Crystal record: Y3MnAl3Ga2 (P-62m)

This crystal was derived from Y3MnAl3Ge2 (P-62m) by replacing Ge by Si, then replacing Si by Ga.

r2SCAN: meta-GGA DFT (VASP), gave the structure
PBEsol: plane-wave DFT (VASP), relaxed for itself
MACE-MPA-0: machine-learned potential, relaxed for itself
optPBE-vdW: plane-wave DFT (VASP), relaxed for itself

Computing times, on virtual CPUs of a shared Intel Xeon server
Method | k-points | One run
r2SCAN (VASP) | 6×6×8 | not given
PBEsol (VASP) | 6×6×8 | not given
optPBE-vdW (VASP) | 6×6×8 | not given
MS2 (VASP) | 6×6×8 | not given
MACE-MPA-0 | n/a | under 1 s on 1 CPU
PBEsol+DMFT (w2dynamics) | 8×6×6 | 8.6 min on 8 CPUs
One run is the wall time to compute the 9-atom cell from scratch, at fixed geometry with those k-points, plus any analysis of its bands, orbitals and charges, which differs between methods. DMFT's k-points and times are for primitive cells, which can have fewer atoms, and one run covers its bands and all the iterations of its loop.

r2SCAN tends to overstate a metal's moments. The formation energy's elemental references include antiferromagnetic fcc Mn. optPBE-vdW is a nonlocal van der Waals functional whose exchange was fitted to molecular dimers. The density of states is a broadened average over interpolated bands, and can be 20% or more from the value at the Fermi level itself. The spins were started parallel, and another order may lie lower.

The crystal is hexagonal (P-62m). Its primitive cell in POSCAR format:
Y3MnAl3Ga2
1.0
6.979 0 0
-3.4895 6.0439 0
0 0 4.2981
Al Mn Ga Y
3 1 2 3
Direct
0.7621 0 0.5
0.2379 0.2379 0.5
0 0.7621 0.5
0 0 0
0.3333 0.6667 0.5
0.6667 0.3333 0.5
0.4215 0 0
0.5785 0.5785 0
0 0.4215 0

Property | r2SCAN | PBEsol | MACE-MPA-0 | optPBE-vdW
Formation energy (eV/atom) | −0.638 | −0.559 | −0.539 | −0.569
Spin moment per atom (μB) | 0.32 | 0.30 | n/a | 0.29
Volume per atom (Å³) | 20.14 | 19.44 | 20.23 | 20.22
Bulk modulus (GPa) | n/a | n/a | 77 | n/a
Density of states at E_F (states/eV per atom) | 0.40 | 0.55 | n/a | 0.53

It has no band gap in r2SCAN, and the states at the Fermi level are mainly Y d and Mn d. Dynamical mean-field theory (PBEsol+DMFT in w2dynamics; U = 6 eV and J = 0.76 eV on Mn d) describes the paramagnet at 600 K. Such results depend on U and J. The paramagnet is a bad metal, in which d electrons of Mn scatter too strongly to form quasiparticles, so it has no mass enhancement. It has unscreened d moments of up to 3.0 μB.

At 0 K, MACE-MPA-0 finds no imaginary vibration in a supercell of 18 atoms.